Relaxed structures: LaNi

In LaNi, a fraction x of the La atoms was replaced by Y. Every composition used one cell of 8 atoms with 4 of these sites, and the atoms and the lattice relaxed.

LaNi (P21/m), relaxed in r2SCAN (our DFT code):
{"group": "P2_1/m", "cell": {"a": 3.824, "b": 4.319, "c": 5.833, "beta": 109.09}, "sites": [["La", "2e", 0.1326, 0.75, 0.2656], ["Ni", "2e", 0.4281, 0.75, 0.856]]}

LaNi (P21/m), relaxed in PBEsol (our DFT code):
{"group": "P2_1/m", "cell": {"a": 3.792, "b": 4.279, "c": 5.674, "beta": 109.5}, "sites": [["La", "2e", 0.1347, 0.75, 0.2693], ["Ni", "2e", 0.4262, 0.75, 0.8527]]}

La3YNi4 (Cm), relaxed in PBEsol (our DFT code):
{"group": "Cm", "cell": {"a": 7.525, "b": 8.555, "c": 5.551, "beta": 109.72}, "sites": [["La", "2a", 0.1929, 0, 0.2746], ["La", "4b", 0.0562, 0.2508, 0.7259], ["Ni", "2a", 0.3336, 0.5, 0.8447], ["Ni", "2a", 0.3433, 0, 0.864], ["Ni", "4b", 0.4122, 0.2504, 0.1482], ["Y", "2a", 0.1934, 0.5, 0.2685]]}

La3YNi4 (Cm), relaxed in HSEsol (our DFT code):
{"group": "Cm", "cell": {"a": 7.479, "b": 8.919, "c": 5.419, "beta": 110.12}, "sites": [["La", "2a", 0.1922, 0, 0.2729], ["La", "4b", 0.0561, 0.2511, 0.7258], ["Ni", "2a", 0.3345, 0.5, 0.843], ["Ni", "2a", 0.3413, 0, 0.8616], ["Ni", "4b", 0.4135, 0.2497, 0.1528], ["Y", "2a", 0.1928, 0.5, 0.2652]]}

LaYNi2 (Pm), relaxed in r2SCAN (our DFT code):
{"group": "Pm", "cell": {"a": 3.767, "b": 4.353, "c": 5.516, "beta": 109.94}, "sites": [["La", "1a", 0.1386, 0, 0.2772], ["Ni", "1a", 0.4265, 0, 0.8526], ["Ni", "1b", 0.5695, 0.5, 0.1395], ["Y", "1b", 0.8654, 0.5, 0.7308]]}

LaYNi2 (Pm), relaxed in PBEsol (our DFT code):
{"group": "Pm", "cell": {"a": 3.716, "b": 4.278, "c": 5.464, "beta": 109.86}, "sites": [["La", "1a", 0.1388, 0, 0.2777], ["Ni", "1a", 0.4254, 0, 0.8505], ["Ni", "1b", 0.5714, 0.5, 0.1432], ["Y", "1b", 0.8644, 0.5, 0.7286]]}

LaYNi2 (Pm), relaxed in N12 (VASP):
{"group": "Pm", "cell": {"a": 3.741, "b": 4.312, "c": 5.503, "beta": 109.86}, "sites": [["La", "1a", 0.1386, 0, 0.2795], ["Ni", "1a", 0.4273, 0, 0.8532], ["Ni", "1b", 0.5689, 0.5, 0.1387], ["Y", "1b", 0.8652, 0.5, 0.7286]]}

LaYNi2 (Pm), relaxed in HSEsol (our DFT code):
{"group": "Pm", "cell": {"a": 3.659, "b": 4.454, "c": 5.357, "beta": 109.91}, "sites": [["La", "1b", 0.1385, 0.5, 0.2768], ["Ni", "1a", 0.5731, 0, 0.1465], ["Ni", "1b", 0.422, 0.5, 0.8443], ["Y", "1a", 0.8664, 0, 0.7324]]}

LaYNi2 (Pm), relaxed in HSE06 (our DFT code):
{"group": "Pm", "cell": {"a": 3.706, "b": 4.51, "c": 5.427, "beta": 109.94}, "sites": [["La", "1b", 0.1384, 0.5, 0.2765], ["Ni", "1a", 0.573, 0, 0.1462], ["Ni", "1b", 0.422, 0.5, 0.8442], ["Y", "1a", 0.8667, 0, 0.7331]]}

LaY3Ni4 (Cm), relaxed in PBEsol (our DFT code):
{"group": "Cm", "cell": {"a": 7.421, "b": 8.428, "c": 5.405, "beta": 110.07}, "sites": [["La", "2a", 0.3057, 0.5, 0.7173], ["Ni", "2a", 0.1594, 0.5, 0.138], ["Ni", "2a", 0.1633, 0, 0.153], ["Ni", "4b", 0.0896, 0.2501, 0.8585], ["Y", "2a", 0.3046, 0, 0.7236], ["Y", "4b", 0.4439, 0.2477, 0.2755]]}

LaY3Ni4 (Cm), relaxed in N12 (VASP):
{"group": "Cm", "cell": {"a": 7.478, "b": 8.423, "c": 5.46, "beta": 109.99}, "sites": [["La", "2a", 0.305, 0.5, 0.7167], ["Ni", "2a", 0.1579, 0.5, 0.135], ["Ni", "2a", 0.1642, 0, 0.1519], ["Ni", "4b", 0.0902, 0.2499, 0.8613], ["Y", "2a", 0.3042, 0, 0.7229], ["Y", "4b", 0.4442, 0.248, 0.2754]]}

LaY3Ni4 (Cm), relaxed in HSEsol (our DFT code):
{"group": "Cm", "cell": {"a": 7.302, "b": 8.759, "c": 5.297, "beta": 110.15}, "sites": [["La", "2a", 0.307, 0.5, 0.7192], ["Ni", "2a", 0.1613, 0, 0.1589], ["Ni", "2a", 0.1639, 0.5, 0.1448], ["Ni", "4b", 0.0887, 0.251, 0.8535], ["Y", "2a", 0.3047, 0, 0.7267], ["Y", "4b", 0.4429, 0.2465, 0.2716]]}

YNi (P21/m), relaxed in r2SCAN (our DFT code):
{"group": "P2_1/m", "cell": {"a": 3.823, "b": 4.051, "c": 5.534, "beta": 110.2}, "sites": [["Ni", "2e", 0.4316, 0.25, 0.8634], ["Y", "2e", 0.1399, 0.25, 0.2796]]}

YNi (started in P21/m), relaxed in PBEsol (our DFT code):
{"group": "Cmcm", "cell": {"a": 3.695, "b": 10.075, "c": 4.149}, "sites": [["Ni", "4c", 0, 0.4293, 0.25], ["Y", "4c", 0, 0.1397, 0.25]]}

YNi (P21/m), relaxed in N12 (VASP):
{"group": "P2_1/m", "cell": {"a": 3.736, "b": 4.102, "c": 5.44, "beta": 110.08}, "sites": [["Ni", "2e", 0.4296, 0.75, 0.8607], ["Y", "2e", 0.1409, 0.75, 0.2799]]}

YNi (P21/m), relaxed in HSEsol (our DFT code) (doubtful: it relaxed to a cell whose proportions differ from the given one's by over 8%):
{"group": "P2_1/m", "cell": {"a": 3.644, "b": 4.257, "c": 5.303, "beta": 110.09}, "sites": [["Ni", "2e", 0.4267, 0.75, 0.8525], ["Y", "2e", 0.1373, 0.75, 0.2751]]}

YNi (P21/m), relaxed in HSE06 (our DFT code) (doubtful: it relaxed to a cell whose proportions differ from the given one's by over 8%):
{"group": "P2_1/m", "cell": {"a": 3.693, "b": 4.29, "c": 5.376, "beta": 110.08}, "sites": [["Ni", "2e", 0.4257, 0.25, 0.8525], ["Y", "2e", 0.1376, 0.25, 0.2748]]}
